Crystal record: Sb4CuNiC2S4 (Cm)

This crystal was built from Nb2CuCS2 (P3m1) by replacing Nb by Sb, then replacing 50% of the Cu by Ni in an ordered pattern.

The geometry is from PBEsol (our DFT code, 420 eV cutoff) under symmetry constraints. Values from the hybrid HSE06 (our DFT code) follow a separate relaxation.

Computing times, on virtual CPUs of a shared AMD EPYC server
Method | k-points | One run
PBEsol (our DFT code) | 11×11×11 | 3.4 min on 4 CPUs
r2SCAN (VASP) | 11×11×11 | not given
HSE06 (our DFT code) | 10×10×10 | 4 min on 16 CPUs
PBEsol+DMFT (w2dynamics) | 10×6×10 | not given
One run is the wall time to compute the 12-atom cell from scratch, at fixed geometry with those k-points, plus any analysis of its bands, orbitals and charges, which differs between methods. DMFT's k-points and times are for primitive cells, which can have fewer atoms, and one run covers its bands and all the iterations of its loop.

The properties listed below are for a state with no moment on Ni. The formation energy's elemental references include diamond-cubic C and the S8 molecule. HSE06 tends to make a metal's bands too wide and its moments too large, so a GGA is often nearer to measurement. The density of states is a broadened average over interpolated bands, and can be 20% or more from the value at the Fermi level itself.

{"space_group": "Cm (No. 8)", "abc_angstrom": [20.998, 3.563, 6.136], "angles": [90, 106.74, 90], "sites": [["C", "2a", 0.777, 0, 0.1289], ["C", "2a", 0.2767, 0, 0.6285], ["S", "2a", 0.6105, 0, 0.5995], ["S", "2a", 0.1071, 0, 0.0967], ["S", "2a", 0.4641, 0, 0.1281], ["S", "2a", 0.9588, 0, 0.6434], ["Ni", "2a", 0.0003, 0, 0.008], ["Cu", "2a", 0.4983, 0, 0.5065], ["Sb", "2a", 0.8325, 0, 0.8431], ["Sb", "2a", 0.3327, 0, 0.342], ["Sb", "2a", 0.1911, 0, 0.8272], ["Sb", "2a", 0.6912, 0, 0.3216]]}

Formation energy (eV/atom): PBEsol gives 0.350, HSE06 gives 0.462
Volume per atom (Å³): PBEsol gives 18.32, HSE06 gives 19.50
Density of states within 0.4 eV of E_F (states/eV per atom): PBEsol gives 0.45, HSE06 gives 0.16

It has no band gap in PBEsol, and the states at the Fermi level are mainly S p and Ni d. It has none in HSE06 either. Dynamical mean-field theory (PBEsol+DMFT in w2dynamics; U = 9.4 eV and J = 0.98 eV on Cu d; U = 8.5 eV and J = 0.93 eV on Ni d; a static U of 3 eV on S p and 2 eV on Sb p) describes the paramagnet at 600 K. Such results depend on U and J, and some true Mott insulators stay metals. The paramagnet is a Fermi liquid. It has a mass enhancement of 1.2 and no large unscreened d moment.

At 0 K, the machine-learned potential PET-OMat-S finds no imaginary vibration in a supercell of 48 atoms. In PBEsol it is unstable against its elements.